Trigonal Mo6Al7 from first principles

The starting structure is that of Nb6Co7 (R-3m), with Nb replaced by Mo and Co replaced by Al.

PBEsol: plane-wave DFT (VASP), gave the structure
SevenNet-0: machine-learned potential, relaxed for itself

Computing times, on virtual CPUs of a shared server
Method | k-points | Work | Runs | Total CPU time
PBEsol (VASP) | 8×8×8 | 5 cells of 13 atoms, relaxed | 18 | 8.3 h
SevenNet-0 | n/a | 5 cells of 13 atoms, relaxed, some with phonons | 85 | 0.7 min
This crystal was computed as one of a series. A total includes any relaxation, mostly from another method's geometry, and further runs for band edges, spin states, other properties or references, whose cells and meshes can differ.

The density of states is a broadened average over interpolated bands, and can be 20% or more from the value at the Fermi level itself. The k-mesh alone can make changes of about 3% in the density of states, so its trend here is hardly resolved.

The crystal is trigonal (R-3m). Its primitive cell in fractional coordinates:
a, b, c = 5.011, 5.011, 9.231 Å; α, β, γ = 90°, 105.75°, 60°
Al 0 0 0
Al 0.1791 0.9105 0.7617
Al 0.6722 0.9105 0.7617
Al 0.6722 0.4173 0.7617
Al 0.8209 0.0895 0.2383
Al 0.3278 0.0895 0.2383
Al 0.3278 0.5827 0.2383
Mo 0.3329 0.8335 0.4994
Mo 0.6671 0.1665 0.5006
Mo 0.7068 0.6466 0.0601
Mo 0.2932 0.3534 0.9399
Mo 0.9066 0.5467 0.3599
Mo 0.0934 0.4533 0.6401

Property | Method and value
Formation energy (eV/atom) | PBEsol gives −0.100, SevenNet-0 gives −0.177
Volume per atom (Å³) | PBEsol gives 14.66, SevenNet-0 gives 15.23
Density of states within 0.4 eV of E_F (states/eV per atom) | PBEsol gives 0.56

It has no band gap in PBEsol, and the states at the Fermi level are mainly Mo d.

At 0 K, SevenNet-0 finds it unstable, with imaginary vibration at the zone centre (down to 32i cm⁻¹).